Orthorhombic W2Al2S5O3 from first principles

W2Al2S5O3 was modelled from WAlO4 (Cmmm) by replacing 62.5% of the O by S in an ordered pattern.

We optimised the atoms and lattice with plane-wave r2SCAN in our DFT code, keeping the symmetry. For comparison we relaxed it with the hybrid HSE06 (our DFT code) and PBEsol (our DFT code).

Computing times, on virtual CPUs of a shared AMD EPYC server
Method | k-points | One run
r2SCAN (our DFT code) | 7×7×7 | 1.9 min on 1 CPU
PBEsol (our DFT code) | 7×7×7 | 70 s on 1 CPU
r2SCAN (our DFT code, second run) | 7×7×7 | 71 s on 1 CPU
HSE06 (our DFT code) | 7×7×7 | 1.9 min on 8 CPUs
HSE06 (VASP) | 6×6×6 | not given
One run is the wall time to compute the 12-atom cell from scratch, at fixed geometry with those k-points, plus any analysis of its bands, orbitals and charges, which differs between methods. HSE06 (VASP) takes its exact exchange from every second k-point along each axis.

A machine-learned potential finds that this structure, once disturbed, distorts and gains at least 46 meV per atom. Spin-orbit coupling is left out of the properties listed below, though the crystal holds W. The formation energy's elemental references include the S8 molecule. The density of states is a broadened average over interpolated bands, and can be 20% or more from the value at the Fermi level itself.

Band gap (eV): r2SCAN gives 0.02, HSE06 gives 0.13, PBEsol gives 0.00
Formation energy (eV/atom): r2SCAN gives −1.355, HSE06 gives −1.212, PBEsol gives −1.267
Volume per atom (Å³): r2SCAN gives 15.38, HSE06 gives 15.51, PBEsol gives 14.91
Density of states within 0.4 eV of E_F (states/eV per atom): PBEsol gives 0.26

The machine-learned potential PET-OMAD-S has no result, as it relaxes the crystal to another structure.

At 0 K, r2SCAN finds it unstable, with imaginary vibration at the zone centre (down to 291i cm⁻¹).

The crystal is orthorhombic (Imm2). Its primitive cell in fractional coordinates:
a, b, c = 6.314, 6.314, 6.314 Å; α, β, γ = 120.25°, 66.28°, 84.61°
S 0.1912 0.25 0.0588
S 0.6906 0.7961 0.5104
S 0.6906 0.299 0.0132
S 0.2857 0.201 0.5104
S 0.2857 0.7039 0.0132
O 0.1707 0.75 0.5793
O 0.8134 0.25 0.4366
O 0.8064 0.75 0.9436
Al 0.9984 0.9672 0.9688
Al 0.9984 0.5328 0.5344
W 0.5475 0.25 0.7025
W 0.5214 0.75 0.2286